Relaxed structures: MoS2

Sheets with different numbers of (0001) layers were taken from layered MoS2, stacked as in the bulk. Each sheet stands free in vacuum, and its atoms and in-plane lattice relaxed.

A sheet of MoS2 (R3m), 1 layer, relaxed in PBE+D3(BJ) (VASP):
3
Lattice="3.1523 0 0 -1.5761 2.73 0 0 0 16.1259" pbc="T T F"
S 0 1.82 6.495
Mo 0 0 8.063
S 0 1.82 9.63

A sheet of MoS2 (R3m), 2 layers, relaxed in PBE+D3(BJ) (VASP):
6
Lattice="3.1518 0 0 -1.5759 2.7295 0 0 0 22.1125" pbc="T T F"
S 0 1.82 6.477
Mo 0 0 8.044
S 0 1.82 9.609
S 0 0 12.503
Mo 1.576 0.91 14.067
S 0 0 15.635

A sheet of MoS2 (R3m), 3 layers, relaxed in PBE+D3(BJ) (VASP):
9
Lattice="3.1516 0 0 -1.5758 2.7294 0 0 0 28.0992" pbc="T T F"
S 0 1.82 6.465
Mo 0 0 8.032
S 0 1.82 9.597
S 0 0 12.486
Mo 1.576 0.91 14.048
S 0 0 15.613
S 1.576 0.91 18.502
Mo 0 1.82 20.066
S 1.576 0.91 21.634

A sheet of MoS2 (R3m), 5 layers, relaxed in PBE+D3(BJ) (VASP):
15
Lattice="3.1515 0 0 -1.5757 2.7293 0 0 0 40.0724" pbc="T T F"
S 0 1.82 6.444
Mo 0 0 8.011
S 0 1.82 9.576
S 0 0 12.465
Mo 1.576 0.91 14.027
S 0 0 15.592
S 1.576 0.91 18.472
Mo 0 1.82 20.035
S 1.576 0.91 21.6
S 0 1.82 24.48
Mo 0 0 26.043
S 0 1.82 27.608
S 0 0 30.497
Mo 1.576 0.91 32.061
S 0 0 33.629
